Relaxed structures: FeGe

In FeGe, one Ge atom in 18 (site 2 of 2) was replaced by Be or Nb. All runs used one cell of 36 atoms, in which the atoms and the lattice relaxed.

Be substituting for Ge (site 2 of 2) in FeGe (P6/mmm), 1 in 18, spin-polarized, relaxed in PBEsol:
{"group": "P-62m", "cell": {"a": 8.458, "c": 7.938}, "sites": [["Be", "1a", 0, 0, 0], ["Fe", "6i", 0, 0.1637, 0.2487], ["Fe", "12l", 0.1658, 0.4998, 0.2494], ["Ge", "1b", 0, 0, 0.5], ["Ge", "2c", "1/3", "2/3", 0], ["Ge", "2d", "1/3", "2/3", 0.5], ["Ge", "3f", 0, 0.32, 0], ["Ge", "3g", 0, 0.3323, 0.5], ["Ge", "6i", 0, 0.6679, 0.2442]]}

Be substituting for Ge (site 2 of 2) in FeGe (P6/mmm), 1 in 18, spin-polarized, relaxed in r2SCAN (doubtful):
{"group": "P-62m", "cell": {"a": 8.602, "c": 8.194}, "sites": [["Be", "1b", 0, 0, 0.5], ["Fe", "6i", 0, 0.8354, 0.2505], ["Fe", "12l", 0.1662, 0.6662, 0.2508], ["Ge", "1a", 0, 0, 0], ["Ge", "2c", "1/3", "2/3", 0], ["Ge", "2d", "1/3", "2/3", 0.5], ["Ge", "3f", 0, 0.6668, 0], ["Ge", "3g", 0, 0.6826, 0.5], ["Ge", "6i", 0, 0.3317, 0.2581]]}

Nb substituting for Ge (site 2 of 2) in FeGe (P6/mmm), 1 in 18, spin-polarized, relaxed in PBEsol:
{"group": "P-62m", "cell": {"a": 8.497, "c": 7.983}, "sites": [["Fe", "6i", 0, 0.8291, 0.243], ["Fe", "12l", 0.1649, 0.6597, 0.2508], ["Ge", "1a", 0, 0, 0], ["Ge", "2c", "1/3", "2/3", 0], ["Ge", "2d", "1/3", "2/3", 0.5], ["Ge", "3f", 0, 0.6594, 0], ["Ge", "3g", 0, 0.6729, 0.5], ["Ge", "6i", 0, 0.3267, 0.2536], ["Nb", "1b", 0, 0, 0.5]]}

Nb substituting for Ge (site 2 of 2) in FeGe (P6/mmm), 1 in 18, spin-polarized, relaxed in r2SCAN (doubtful):
{"group": "P-62m", "cell": {"a": 8.622, "c": 8.307}, "sites": [["Fe", "6i", 0, 0.1694, 0.2631], ["Fe", "12l", 0.1654, 0.502, 0.2485], ["Ge", "1b", 0, 0, 0.5], ["Ge", "2c", "1/3", "2/3", 0], ["Ge", "2d", "1/3", "2/3", 0.5], ["Ge", "3f", 0, 0.3185, 0], ["Ge", "3g", 0, 0.3456, 0.5], ["Ge", "6i", 0, 0.672, 0.2336], ["Nb", "1a", 0, 0, 0]]}
